Relaxed structures: As2AlB3N6

In As2AlB3N6 at 8 GPa, every Al atom was replaced by Sc, Y or In. Each began in the structure of As2AlB3N6, and the atoms and the lattice relaxed at 8 GPa within its symmetry.

As2ScB3N6 (P3m1), at 8 GPa, relaxed in PBE+D3(BJ) (VASP):
{"group": "P3m1", "cell": {"a": 2.669, "c": 19.308}, "sites": [["As", "1a", 0, 0, 0.2316], ["As", "1a", 0, 0, 0.7661], ["B", "1a", 0, 0, 0.0766], ["B", "1a", 0, 0, 0.5753], ["B", "1a", 0, 0, 0.9265], ["N", "1b", "1/3", "2/3", 0.2962], ["N", "1b", "1/3", "2/3", 0.5768], ["N", "1b", "1/3", "2/3", 0.9271], ["N", "1c", "2/3", "1/3", 0.0766], ["N", "1c", "2/3", "1/3", 0.4497], ["N", "1c", "2/3", "1/3", 0.7121], ["Sc", "1a", 0, 0, 0.3854]]}

As2YB3N6 (P3m1), at 8 GPa, relaxed in PBE+D3(BJ) (VASP):
{"group": "P3m1", "cell": {"a": 2.693, "c": 19.61}, "sites": [["As", "1a", 0, 0, 0.2254], ["As", "1a", 0, 0, 0.7673], ["B", "1a", 0, 0, 0.0721], ["B", "1a", 0, 0, 0.5806], ["B", "1a", 0, 0, 0.9245], ["N", "1b", "1/3", "2/3", 0.2869], ["N", "1b", "1/3", "2/3", 0.5822], ["N", "1b", "1/3", "2/3", 0.925], ["N", "1c", "2/3", "1/3", 0.072], ["N", "1c", "2/3", "1/3", 0.4612], ["N", "1c", "2/3", "1/3", 0.7146], ["Y", "1a", 0, 0, 0.3884]]}

As2InB3N6 (P3m1), at 8 GPa, relaxed in PBE+D3(BJ) (VASP):
{"group": "P3m1", "cell": {"a": 2.656, "c": 20.816}, "sites": [["As", "1a", 0, 0, 0.2108], ["As", "1a", 0, 0, 0.7739], ["B", "1a", 0, 0, 0.063], ["B", "1a", 0, 0, 0.5968], ["B", "1a", 0, 0, 0.9231], ["In", "1a", 0, 0, 0.3906], ["N", "1b", "1/3", "2/3", 0.263], ["N", "1b", "1/3", "2/3", 0.5975], ["N", "1b", "1/3", "2/3", 0.9236], ["N", "1c", "2/3", "1/3", 0.0629], ["N", "1c", "2/3", "1/3", 0.4712], ["N", "1c", "2/3", "1/3", 0.7236]]}
